Computed properties of MgScZr6Si8 (C2)

MgScZr6Si8 was derived from ScZr3Si4 (Imm2; itself made from ZrSi by substitution) by replacing 50% of the Sc by Mg in an ordered pattern.

The geometry is from PBE (GPAW, 550 eV cutoff) under symmetry constraints. Values from the machine-learned potential PET-OMAD-S follow a separate relaxation.

Computing times, on virtual CPUs of a shared server
Method | k-points | One run
PBE (GPAW) | 5×5×5 | 5.2 min on 8 CPUs
r2SCAN (VASP) | 5×5×5 | not given
PET-OMAD-S | n/a | under 1 s on 1 CPU
One run is the wall time to compute the 16-atom cell from scratch, at fixed geometry with those k-points, plus any analysis of its bands, orbitals and charges, which differs between methods.

The density of states is a broadened average over interpolated bands, and can be 20% or more from the value at the Fermi level itself.

The crystal is monoclinic (C2). Its primitive cell in extended XYZ format, in Å:
16
Lattice="-1.9139 3.7497 4.9637 1.9139 -3.7497 4.9637 7.6482 -0.0037 0" pbc="T T T"
Si 1.92 1.868 5.735
Si 5.726 1.856 5.763
Si 1.925 -0.003 4.121
Si 5.723 -0.001 4.121
Si 1.923 -1.86 5.763
Si 5.728 -1.872 5.735
Si 0 0 9.188
Si 3.824 -0.002 9.122
Mg 0 0 6.481
Sc 3.824 -0.002 6.408
Zr 3.827 -1.879 3.542
Zr 7.65 -1.863 3.557
Zr 1.916 -0.022 1.393
Zr 5.732 0.018 1.393
Zr -0.001 1.86 3.557
Zr 3.822 1.875 3.542

Property | PBE | PET-OMAD-S
Formation energy (eV/atom) | −0.793 | −0.872
Volume per atom (Å³) | 17.79 | 17.33
Bulk modulus (GPa) | n/a | 121
Density of states within 0.4 eV of E_F (states/eV per atom) | 0.42 | n/a

It has no band gap in PBE, and the states at the Fermi level are mainly Zr d.

At 0 K, PET-OMAD-S finds no imaginary vibration in a supercell of 64 atoms. Its PBE energy of mixing from ScZr3Si4 and MgZr3Si4 in the Imm2 structure is +7 meV/atom.